Relaxed structures: Al2B3As5

In Al2B3As5, one As atom in 15 (site 4 of 5) was replaced by C or S. All runs used one cell of 30 atoms, in which the atoms and the lattice relaxed.

Al2B3As5 (Cm), relaxed in PBEsol (GPAW):
{"group": "Cm", "cell": {"a": 6.25, "b": 3.608, "c": 15.363, "beta": 97.8}, "sites": [["Al", "2a", 0.1902, 0.5, 0.4008], ["Al", "2a", 0.4939, 0, 0.8116], ["As", "2a", 0.0469, 0, 0.4707], ["As", "2a", 0.1364, 0.5, 0.2386], ["As", "2a", 0.2434, 0, 0.0598], ["As", "2a", 0.3506, 0.5, 0.8815], ["As", "2a", 0.4399, 0, 0.6494], ["B", "2a", 0.0924, 0, 0.6067], ["B", "2a", 0.2888, 0, 0.1957], ["B", "2a", 0.396, 0.5, 0.0176]]}

C substituting for As (site 4 of 5) in Al2B3As5 (Cm), 1 in 15, relaxed in PBEsol (GPAW):
30
Lattice="-3.0338 5.2929 -0.367 -3.0337 -5.2928 -0.367 -2.8279 -1.7641 14.8963" pbc="T T T"
As -5.953 -0.017 1.029
As -2.916 -1.747 1.375
As -2.887 1.764 1.379
Al -5.059 1.773 2.249
Al -5.064 -1.773 2.292
Al -2.045 0 2.657
As -5.358 -1.776 4.737
As -5.355 1.776 4.716
As -2.345 0 5.102
B -4.415 -3.554 5.516
B -4.463 0.002 5.51
B -4.419 3.552 5.516
As -4.797 0.005 7.547
As -4.618 -3.627 7.569
As -4.624 3.627 7.569
Al -3.797 -1.76 8.722
Al -3.79 1.765 8.723
Al -6.883 -0.001 8.798
C -7.128 -0.001 10.826
As -4.083 -1.765 11.097
As -4.082 1.763 11.098
B -5.795 -5.295 11.429
B -6.358 -1.439 11.361
B -6.355 1.439 11.359
As -6.373 -5.294 13.447
As -6.441 -1.726 13.439
As -6.439 1.727 13.438
B -8.526 -1.774 13.858
B -5.491 -3.518 14.213
B -5.474 0 14.215

S substituting for As (site 4 of 5) in Al2B3As5 (Cm), 1 in 15, relaxed in PBEsol (GPAW):
30
Lattice="-3.0489 5.4402 -0.3578 -3.1508 -5.5018 -0.4032 -2.8388 -1.7882 14.8705" pbc="T T T"
As -6.066 -0.034 1.107
As -2.97 -1.824 1.403
As -2.939 1.825 1.418
Al -5.165 -1.882 2.225
Al -5.139 1.795 2.235
Al -2.086 -0.006 2.608
As -5.471 -1.88 4.676
As -5.445 1.776 4.681
As -2.376 -0.012 5.061
B -4.47 3.609 5.43
B -4.535 -3.702 5.45
B -4.528 -0.038 5.462
As -4.78 -3.714 7.519
As -4.792 -0.04 7.529
As -4.717 3.609 7.469
Al -7 -0.135 8.341
Al -3.855 -1.868 8.635
Al -3.847 1.794 8.647
S -7.36 -0.274 10.654
As -4.142 -1.751 11.059
As -4.042 1.859 11.082
B -6.335 -1.853 11.422
B -6.014 2.235 11.589
B -3.146 -0.041 11.819
As -6.523 -5.47 13.472
As -6.532 -1.797 13.482
As -6.461 1.867 13.514
B -8.656 -1.822 13.921
B -5.562 -3.615 14.215
B -5.53 0.033 14.23
